Relaxed structures: LaHg2Zn

In LaHg2Zn, one Zn atom in 8 was replaced by Cd, In or Sn. All runs used one cell of 32 atoms, in which the atoms and the lattice relaxed.

LaHg2Zn (Fm-3m), relaxed in r2SCAN (VASP):
{"group": "Fm-3m", "cell": {"a": 7.276}, "sites": [["Hg", "8c", 0.25, 0.25, 0.25], ["La", "4b", 0, 0, 0.5], ["Zn", "4a", 0, 0, 0]]}

Cd substituting for Zn in LaHg2Zn (Fm-3m), 1 in 8, relaxed in r2SCAN (VASP):
{"group": "Fm-3m", "cell": {"a": 14.579}, "sites": [["Cd", "4a", 0, 0, 0], ["Hg", "32f", 0.1252, 0.1252, 0.3748], ["Hg", "32f", 0.1259, 0.1259, 0.1259], ["La", "8c", 0.25, 0.25, 0.25], ["La", "24e", 0, 0, 0.2511], ["Zn", "4b", 0, 0, 0.5], ["Zn", "24d", 0, 0.25, 0.25]]}

Cd substituting for Zn in LaHg2Zn (Fm-3m), 1 in 8, relaxed in PBEsol (VASP):
{"group": "Fm-3m", "cell": {"a": 14.394}, "sites": [["Cd", "4a", 0, 0, 0], ["Hg", "32f", 0.1251, 0.1251, 0.3749], ["Hg", "32f", 0.126, 0.126, 0.126], ["La", "8c", 0.25, 0.25, 0.25], ["La", "24e", 0, 0, 0.2506], ["Zn", "4b", 0, 0, 0.5], ["Zn", "24d", 0, 0.25, 0.25]]}

In substituting for Zn in LaHg2Zn (Fm-3m), 1 in 8, relaxed in r2SCAN (VASP):
{"group": "Fm-3m", "cell": {"a": 14.599}, "sites": [["Hg", "32f", 0.1246, 0.1246, 0.3754], ["Hg", "32f", 0.1272, 0.1272, 0.1272], ["In", "4a", 0, 0, 0], ["La", "8c", 0.25, 0.25, 0.25], ["La", "24e", 0, 0, 0.2497], ["Zn", "4b", 0, 0, 0.5], ["Zn", "24d", 0, 0.25, 0.25]]}

In substituting for Zn in LaHg2Zn (Fm-3m), 1 in 8, relaxed in PBEsol (VASP):
{"group": "Fm-3m", "cell": {"a": 14.411}, "sites": [["Hg", "32f", 0.1246, 0.1246, 0.3754], ["Hg", "32f", 0.1272, 0.1272, 0.1272], ["In", "4a", 0, 0, 0], ["La", "8c", 0.25, 0.25, 0.25], ["La", "24e", 0, 0, 0.2497], ["Zn", "4b", 0, 0, 0.5], ["Zn", "24d", 0, 0.25, 0.25]]}

Sn substituting for Zn in LaHg2Zn (Fm-3m), 1 in 8, relaxed in r2SCAN (VASP):
{"group": "Fm-3m", "cell": {"a": 14.609}, "sites": [["Hg", "32f", 0.1237, 0.1237, 0.3763], ["Hg", "32f", 0.1284, 0.1284, 0.1284], ["La", "8c", 0.25, 0.25, 0.25], ["La", "24e", 0, 0, 0.2482], ["Sn", "4a", 0, 0, 0], ["Zn", "4b", 0, 0, 0.5], ["Zn", "24d", 0, 0.25, 0.25]]}

Sn substituting for Zn in LaHg2Zn (Fm-3m), 1 in 8, relaxed in PBEsol (VASP):
{"group": "Fm-3m", "cell": {"a": 14.421}, "sites": [["Hg", "32f", 0.1238, 0.1238, 0.3762], ["Hg", "32f", 0.1282, 0.1282, 0.1282], ["La", "8c", 0.25, 0.25, 0.25], ["La", "24e", 0, 0, 0.2482], ["Sn", "4a", 0, 0, 0], ["Zn", "4b", 0, 0, 0.5], ["Zn", "24d", 0, 0.25, 0.25]]}
